Ge2F2IBr (Cc)

This crystal was modelled from GeClBr (P21) by replacing Cl by F, then replacing 50% of the Br by I in an ordered pattern.

Method
The geometry is from r2SCAN+rVV10 (500 eV cutoff) under symmetry constraints. Single-point runs followed with the hybrid HSE06 and the hybrid DD-RSH-CAM. Values from rVV10 follow a separate relaxation.

Computing times, on virtual CPUs of a shared Intel Xeon server
Method | k-points | One run
r2SCAN+rVV10 | 4×4×4 | 2.2 min on 2 CPUs
rVV10 | 4×4×4 | 2.7 min on 1 CPU
r2SCAN+rVV10+SOC | 4×4×4 | 3.4 min on 4 CPUs
HSE06 | 2×2×2 | 2 min on 1 CPU
DD-RSH-CAM | 2×2×2 | 3.2 min on 1 CPU
One run is the wall time to compute the 12-atom cell from scratch, at fixed geometry with those k-points, plus any analysis of its bands, orbitals and charges, which differs between methods. One run of DD-RSH-CAM leaves out the run for its permittivity.

Spin-orbit coupling is left out of the properties listed below, though the crystal holds I. DD-RSH-CAM is a range-separated dielectric-dependent hybrid on PBE, with full exact exchange at short range and a share 1/ε∞ at long range. Its range is here the published mean, and isn't fitted. By the cell's electronic permittivity in r2SCAN, 1/ε∞ is 21.9%.

Structure
The crystal is monoclinic, Cc (No. 9), with a = 7.912 Å, b = 16.918 Å, c = 5.790 Å, β = 132.4°. Its sites are F 4a (0.242, 0.0069, 0.227), 4a (0.236, 0.5080, 0.227); Ge 4a (0.395, 0.0828, 0.534), 4a (0.385, 0.4153, 0.033); I 4a (0.481, 0.6707, 0.209); Br 4a (0.491, 0.1586, 0.229). Ge has 1 Br at 2.64 to 2.68, 1 F at 1.84 to 1.85 and 1 I at 2.85 to 2.86 Å.

Properties
Property | Method and value
Band gap (eV) | r2SCAN+rVV10 gives 2.77, HSE06 gives 3.36, rVV10 gives 2.33, DD-RSH-CAM gives 4.02
Volume per atom (Å³) | r2SCAN+rVV10 gives 23.85, rVV10 gives 24.08
Bulk modulus (GPa) | rVV10 gives 17
Harmonic-mean electron mass (m_e) | r2SCAN+rVV10 gives 0.554, rVV10 gives 0.551
Harmonic-mean hole mass (m_e) | rVV10 gives 1.22
Shear modulus (GPa) | rVV10 gives 9

In r2SCAN+rVV10 the gap is indirect; the conduction edge is mainly Ge p.

Stability
At 0 K, r2SCAN+rVV10 finds no imaginary vibration at the zone centre.